Relaxed structures: RhZn

In RhZn, a fraction x of the Zn atoms was replaced by Al. Every composition used one cell of 8 atoms with 4 of these sites, and the atoms and the lattice relaxed.

RhZn (Pm-3m), relaxed in PBEsol (VASP):
{"group": "Pm-3m", "cell": {"a": 2.975}, "sites": [["Rh", "1a", 0, 0, 0], ["Zn", "1b", 0.5, 0.5, 0.5]]}

RhZn (Pm-3m), relaxed in LDA (GPAW):
{"group": "Pm-3m", "cell": {"a": 2.946}, "sites": [["Rh", "1a", 0, 0, 0], ["Zn", "1b", 0.5, 0.5, 0.5]]}

RhZn (Pm-3m), relaxed in AM05 (SIESTA):
{"group": "Pm-3m", "cell": {"a": 2.971}, "sites": [["Rh", "1a", 0, 0, 0], ["Zn", "1b", 0.5, 0.5, 0.5]]}

Rh2AlZn (P4/mmm), relaxed in PBEsol (VASP):
{"group": "P4/mmm", "cell": {"a": 4.2, "c": 2.973}, "sites": [["Al", "1d", 0.5, 0.5, 0.5], ["Rh", "2f", 0, 0.5, 0], ["Zn", "1b", 0, 0, 0.5]]}

Rh2AlZn (P4/mmm), relaxed in LDA (GPAW):
{"group": "P4/mmm", "cell": {"a": 4.169, "c": 2.951}, "sites": [["Al", "1d", 0.5, 0.5, 0.5], ["Rh", "2f", 0, 0.5, 0], ["Zn", "1b", 0, 0, 0.5]]}

Rh2AlZn (P4/mmm), relaxed in AM05 (SIESTA):
{"group": "P4/mmm", "cell": {"a": 4.199, "c": 2.97}, "sites": [["Al", "1d", 0.5, 0.5, 0.5], ["Rh", "2f", 0, 0.5, 0], ["Zn", "1b", 0, 0, 0.5]]}
